Cubic Hf4Ni7Ge6 from first principles

This crystal was derived from Hf4Co7Ge6 (Im-3m) by replacing Co by Ni.

How was it computed?
PBE: plane-wave DFT (VASP), gave the structure
PET-OMat-S: machine-learned potential, relaxed for itself

Computing times, on virtual CPUs of a shared server
Method | k-points | One run
PBE (VASP) | 5×5×5 | 4.8 min on 2 CPUs
PET-OMat-S | n/a | under 1 s on 1 CPU
One run is the wall time to compute the 17-atom cell from scratch, at fixed geometry with those k-points, plus any analysis of its bands, orbitals and charges, which differs between methods.

The density of states is a broadened average over interpolated bands, and can be 20% or more from the value at the Fermi level itself. The orbitals' densities at the program's own Fermi level add up to more than the PBE density of states. Two such values in three are over 10% too low, and some by half. The properties listed below are for a state with no moment on Ni.

Where are the atoms?
data_Hf4Ni7Ge6
_symmetry_space_group_name_H-M 'Im-3m'
_symmetry_Int_Tables_number 229
_cell_length_a 7.913
_cell_length_b 7.913
_cell_length_c 7.913
_cell_angle_alpha 90
_cell_angle_beta 90
_cell_angle_gamma 90
loop_
_atom_site_label
_atom_site_fract_x
_atom_site_fract_y
_atom_site_fract_z
Ni1 0 0.25 0.5
Ni2 0 0 0
Ge1 0 0 0.3147
Hf1 0.25 0.25 0.25

What is known of its stability?
At 0 K, PET-OMat-S finds no imaginary vibration at the zone centre.

What does the calculation predict?
Method | Formation energy (eV/atom) | Volume per atom (Å³) | Bulk modulus (GPa) | Density of states within 0.4 eV of E_F (states/eV per atom)
PBE | −0.581 | 14.57 | n/a | 0.74
PET-OMat-S | −0.577 | 14.48 | 160 | n/a

It has no band gap in PBE, and the states at the Fermi level are mainly Ni d and Hf d.